Relaxed structures: Mg2SnO4

In Mg2SnO4, every Mg atom was replaced by Ca, Zn or Cd. Each began in the structure of Mg2SnO4, and the atoms and the lattice relaxed within its symmetry.

Mg2SnO4 (Pbam), relaxed in PBE (VASP):
{"group": "Pbam", "cell": {"a": 5.209, "b": 9.943, "c": 3.108}, "sites": [["Mg", "4h", 0.0195, 0.288, 0.5], ["O", "4g", 0.2215, 0.8244, 0], ["O", "4h", 0.2092, 0.0899, 0.5], ["Sn", "2a", 0, 0, 0]]}

Ca2SnO4 (Pbam), relaxed in PBE (VASP):
{"group": "Pbam", "cell": {"a": 5.803, "b": 9.837, "c": 3.308}, "sites": [["Ca", "4h", 0.0707, 0.3184, 0.5], ["O", "4g", 0.1358, 0.8067, 0], ["O", "4h", 0.2294, 0.0479, 0.5], ["Sn", "2a", 0, 0, 0]]}

Zn2SnO4 (Pbam), relaxed in PBE (VASP):
{"group": "Pbam", "cell": {"a": 5.256, "b": 9.738, "c": 3.309}, "sites": [["O", "4g", 0.1913, 0.3749, 0], ["O", "4h", 0.1472, 0.1197, 0.5], ["Sn", "2a", 0, 0, 0], ["Zn", "4h", 0.0158, 0.3254, 0.5]]}
